Relaxed structures: ZrWTe8

Films of ZrWTe8 with (110) faces were cut to different thicknesses. Each has the bulk's composition, and bare surfaces. The in-plane lattice was held at the bulk's, and all atoms relaxed.

The (110) surface of ZrWTe8 (P422), 9.1 Å film, relaxed in PBEsol (GPAW):
20
Lattice="9.1389 0 0 0 6.8614 0 0 0 21.8879" pbc="T T F"
Te 4.018 1.782 6.738
Te 5.121 5.079 6.738
Te 6.561 1.811 7.798
Te 2.578 5.05 7.798
W 4.569 3.431 8.942
Zr 4.569 0 8.973
Te 2.362 1.804 9.541
Te 6.776 5.058 9.541
Te 8.25 1.815 10.754
Te 0.889 5.046 10.754
Te 5.458 1.815 11.134
Te 3.681 5.046 11.134
Te 2.207 1.804 12.347
Te 6.932 5.058 12.347
Zr 0 0 12.915
W 0 3.431 12.946
Te 7.147 1.811 14.09
Te 1.992 5.05 14.09
Te 0.552 1.782 15.15
Te 8.587 5.079 15.15

The (110) surface of ZrWTe8 (P422), 13.7 Å film, relaxed in PBEsol (GPAW):
30
Lattice="9.1389 0 0 0 6.8614 0 0 0 26.4574" pbc="T T F"
Te 4.044 1.774 6.617
Te 5.095 5.088 6.617
Te 6.564 1.821 7.633
Te 2.575 5.041 7.633
W 4.569 3.431 8.808
Zr 4.569 0 8.86
Te 2.363 1.823 9.492
Te 6.776 5.038 9.492
Te 5.372 1.83 11.001
Te 3.767 5.032 11.001
Te 8.248 1.8 11.081
Te 0.891 5.061 11.081
Te 2.139 1.813 12.376
Te 7 5.048 12.376
Zr 0 0 13.229
W 0 3.431 13.229
Te 7 1.813 14.081
Te 2.139 5.048 14.081
Te 0.891 1.8 15.376
Te 8.248 5.061 15.376
Te 3.767 1.83 15.456
Te 5.372 5.032 15.456
Te 6.776 1.823 16.965
Te 2.363 5.038 16.965
Zr 4.569 0 17.597
W 4.569 3.431 17.65
Te 2.575 1.821 18.824
Te 6.564 5.041 18.824
Te 5.095 1.774 19.84
Te 4.044 5.088 19.84

The (110) surface of ZrWTe8 (P422), 18.3 Å film, relaxed in PBEsol (GPAW):
40
Lattice="9.1389 0 0 0 6.8614 0 0 0 31.0268" pbc="T T F"
Te 4.05 1.773 6.629
Te 5.088 5.088 6.629
Te 6.568 1.821 7.667
Te 2.571 5.041 7.667
W 4.569 3.431 8.821
Zr 4.569 0 8.872
Te 2.371 1.82 9.519
Te 6.767 5.041 9.519
Te 5.389 1.832 11.015
Te 8.252 1.807 11.022
Te 3.75 5.029 11.015
Te 0.887 5.054 11.022
Te 2.159 1.809 12.393
Te 6.98 5.052 12.393
Zr 0 0 13.179
W 0 3.431 13.182
Te 6.991 1.811 14.05
Te 2.148 5.05 14.05
Te 0.822 1.807 15.334
Te 8.317 5.054 15.334
Te 3.748 1.807 15.693
Te 5.391 5.054 15.693
Te 6.718 1.811 16.977
Te 2.421 5.05 16.977
Zr 4.569 0 17.848
W 4.569 3.431 17.844
Te 2.41 1.809 18.634
Te 6.729 5.052 18.634
Te 5.457 1.807 20.005
Te 8.319 1.832 20.012
Te 0.819 5.029 20.012
Te 3.682 5.054 20.005
Te 2.198 1.82 21.507
Te 6.941 5.041 21.507
Zr 0 0 22.154
W 0 3.431 22.206
Te 7.14 1.821 23.36
Te 1.998 5.041 23.36
Te 0.519 1.773 24.397
Te 8.62 5.088 24.397
